Tetragonal SrAu2GaSn from first principles

This crystal was modelled from SrAu2ZnSn (I-4m2) by replacing Zn by Ga.

We optimised the atoms and lattice with plane-wave r2SCAN in our DFT code, keeping the symmetry. For comparison we relaxed it with the hybrid HSE06 (our DFT code).

Computing times, on virtual CPUs of a shared AMD EPYC server
Method | k-points | One run
r2SCAN (our DFT code) | 8×8×8 | 56 s on 1 CPU
r2SCAN+SOC (our DFT code) | 8×8×8 | 2.1 min on 1 CPU
HSE06 (our DFT code) | 7×7×7 | 54 s on 4 CPUs
One run is the wall time to compute the 5-atom cell from scratch, at fixed geometry with those k-points, plus any analysis of its bands, orbitals and charges, which differs between methods.

The plasma energy is the unscreened one, from the bands' slopes on the Fermi surface, which was sampled on a fine grid of its own, and not on the k-mesh. It is not the plasmon's energy, which is shifted by transitions between bands. Among metals that have been measured, Drude fits to optical data mostly come within 10% of such values for simple and noble metals. They are up to about 40% lower for transition metals and their compounds, and lower still for strongly correlated ones. The mean over directions is a root mean square. Spin-orbit coupling can matter with Au: in tests on metals with 5d elements, it lowered the plasma energy by 5% typically and 17% at most. The resistivity is only the part that phonons cause in a perfect, ordered crystal, by the Boltzmann equation with harmonic phonons and no thermal expansion. In tests, half of 74 compounds measured 1.1 to 2 times r2SCAN's value, or 1.2 to 2.1 times PBEsol's, in part from their defects. A quarter measured more, carbides often several times as much, and a few about a third less than was computed. Spin-orbit coupling is left out, and can matter with Au: in tests with Ta, W, Re, Ir and Pt, leaving it out put the resistivity 4 to 36% low. The mean over directions is the inverse of the mean conductivity, and is near a polycrystal's value. HSE06 tends to make a metal's bands too wide and its moments too large, so a GGA is often nearer to measurement.

Formation energy (eV/atom): r2SCAN gives −0.564, HSE06 gives −0.521
Volume per atom (Å³): r2SCAN gives 23.49, HSE06 gives 23.57
Resistivity from phonons at 300 K (mean over directions), in μΩ cm: r2SCAN gives 23.2
Drude plasma energy (mean over directions), in eV: r2SCAN gives 5.85

It has no band gap in r2SCAN. It has none in HSE06 either. VdW-DF2 in the program VASP disagrees on the volume per atom, giving 27.27 Å³.

At 0 K, r2SCAN finds no imaginary vibration in a supercell of 135 atoms.

data_SrAu2GaSn
_symmetry_space_group_name_H-M 'I-4m2'
_symmetry_Int_Tables_number 119
_cell_length_a 4.474
_cell_length_b 4.474
_cell_length_c 11.731
_cell_angle_alpha 90
_cell_angle_beta 90
_cell_angle_gamma 90
loop_
_atom_site_label
_atom_site_fract_x
_atom_site_fract_y
_atom_site_fract_z
Ga1 0.5 0 0.25
Sr1 0 0 0
Sn1 0 0.5 0.25
Au1 0 0 0.3826